Relaxed structures: CsCdCl2Br

In CsCdCl2Br, a fraction x of the Cs atoms was replaced by K. Every composition used one cell of 10 atoms with 2 of these sites, and the atoms and the lattice relaxed.

CsCdCl2Br (P4/mmm), relaxed in GAM (VASP):
{"group": "P4/mmm", "cell": {"a": 5.388, "c": 5.68}, "sites": [["Br", "1c", 0.5, 0.5, 0], ["Cd", "1d", 0.5, 0.5, 0.5], ["Cl", "2e", 0, 0.5, 0.5], ["Cs", "1a", 0, 0, 0]]}

CsCdCl2Br (P4/mmm), relaxed in r2SCAN+D4 (our DFT code):
{"group": "P4/mmm", "cell": {"a": 5.256, "c": 5.498}, "sites": [["Br", "1c", 0.5, 0.5, 0], ["Cd", "1d", 0.5, 0.5, 0.5], ["Cl", "2e", 0, 0.5, 0.5], ["Cs", "1a", 0, 0, 0]]}

CsCdCl2Br (P4/mmm), relaxed in B3LYP (VASP):
{"group": "P4/mmm", "cell": {"a": 5.379, "c": 5.648}, "sites": [["Br", "1c", 0.5, 0.5, 0], ["Cd", "1d", 0.5, 0.5, 0.5], ["Cl", "2e", 0, 0.5, 0.5], ["Cs", "1a", 0, 0, 0]]}

CsCdCl2Br (P4/mmm), relaxed in rev-vdW-DF2 (CP2K):
{"group": "P4/mmm", "cell": {"a": 5.294, "c": 5.534}, "sites": [["Br", "1c", 0.5, 0.5, 0], ["Cd", "1d", 0.5, 0.5, 0.5], ["Cl", "2e", 0, 0.5, 0.5], ["Cs", "1a", 0, 0, 0]]}

CsKCd2Cl4Br2 (I4/mmm), unstable to distortion according to a learned potential, relaxed in PBEsol (our DFT code):
{"group": "I4/mmm", "cell": {"a": 7.33, "c": 10.915}, "sites": [["Br", "4c", 0, 0.5, 0], ["Cd", "4d", 0, 0.5, 0.25], ["Cl", "8f", 0.25, 0.25, 0.25], ["Cs", "2b", 0, 0, 0.5], ["K", "2a", 0, 0, 0]]}

CsKCd2Cl4Br2 (I4/mmm), unstable to distortion according to a learned potential, relaxed in GAM (VASP):
{"group": "I4/mmm", "cell": {"a": 7.55, "c": 11.35}, "sites": [["Br", "4c", 0, 0.5, 0], ["Cd", "4d", 0, 0.5, 0.25], ["Cl", "8f", 0.25, 0.25, 0.25], ["Cs", "2b", 0, 0, 0.5], ["K", "2a", 0, 0, 0]]}

CsKCd2Cl4Br2 (I4/mmm), unstable to distortion according to a learned potential, relaxed in r2SCAN+D4 (VASP):
{"group": "I4/mmm", "cell": {"a": 7.377, "c": 10.988}, "sites": [["Br", "4c", 0, 0.5, 0], ["Cd", "4d", 0, 0.5, 0.25], ["Cl", "8f", 0.25, 0.25, 0.25], ["Cs", "2b", 0, 0, 0.5], ["K", "2a", 0, 0, 0]]}

CsKCd2Cl4Br2 (I4/mmm), unstable to distortion according to a learned potential, relaxed in HSE06 (VASP):
{"group": "I4/mmm", "cell": {"a": 7.435, "c": 11.097}, "sites": [["Br", "4c", 0, 0.5, 0], ["Cd", "4d", 0, 0.5, 0.25], ["Cl", "8f", 0.25, 0.25, 0.25], ["Cs", "2b", 0, 0, 0.5], ["K", "2a", 0, 0, 0]]}

CsKCd2Cl4Br2 (I4/mmm), unstable to distortion according to a learned potential, relaxed in B3LYP (VASP):
{"group": "I4/mmm", "cell": {"a": 7.539, "c": 11.282}, "sites": [["Br", "4c", 0, 0.5, 0], ["Cd", "4d", 0, 0.5, 0.25], ["Cl", "8f", 0.25, 0.25, 0.25], ["Cs", "2b", 0, 0, 0.5], ["K", "2a", 0, 0, 0]]}

CsKCd2Cl4Br2 (I4/mmm), unstable to distortion according to a learned potential, relaxed in rev-vdW-DF2 (CP2K):
{"group": "I4/mmm", "cell": {"a": 7.427, "c": 11.063}, "sites": [["Br", "4c", 0, 0.5, 0], ["Cd", "4d", 0, 0.5, 0.25], ["Cl", "8f", 0.25, 0.25, 0.25], ["Cs", "2b", 0, 0, 0.5], ["K", "2a", 0, 0, 0]]}

KCdCl2Br (P4/mmm), relaxed in r2SCAN (our DFT code):
{"group": "P4/mmm", "cell": {"a": 5.185, "c": 5.509}, "sites": [["Br", "1c", 0.5, 0.5, 0], ["Cd", "1d", 0.5, 0.5, 0.5], ["Cl", "2e", 0, 0.5, 0.5], ["K", "1a", 0, 0, 0]]}

KCdCl2Br (P4/mmm), relaxed in GAM (VASP):
{"group": "P4/mmm", "cell": {"a": 5.285, "c": 5.67}, "sites": [["Br", "1c", 0.5, 0.5, 0], ["Cd", "1d", 0.5, 0.5, 0.5], ["Cl", "2e", 0, 0.5, 0.5], ["K", "1a", 0, 0, 0]]}

KCdCl2Br (P4/mmm), relaxed in B3LYP (VASP):
{"group": "P4/mmm", "cell": {"a": 5.277, "c": 5.632}, "sites": [["Br", "1c", 0.5, 0.5, 0], ["Cd", "1d", 0.5, 0.5, 0.5], ["Cl", "2e", 0, 0.5, 0.5], ["K", "1a", 0, 0, 0]]}

KCdCl2Br (P4/mmm), relaxed in rev-vdW-DF2 (CP2K):
{"group": "P4/mmm", "cell": {"a": 5.204, "c": 5.529}, "sites": [["Br", "1c", 0.5, 0.5, 0], ["Cd", "1d", 0.5, 0.5, 0.5], ["Cl", "2e", 0, 0.5, 0.5], ["K", "1a", 0, 0, 0]]}
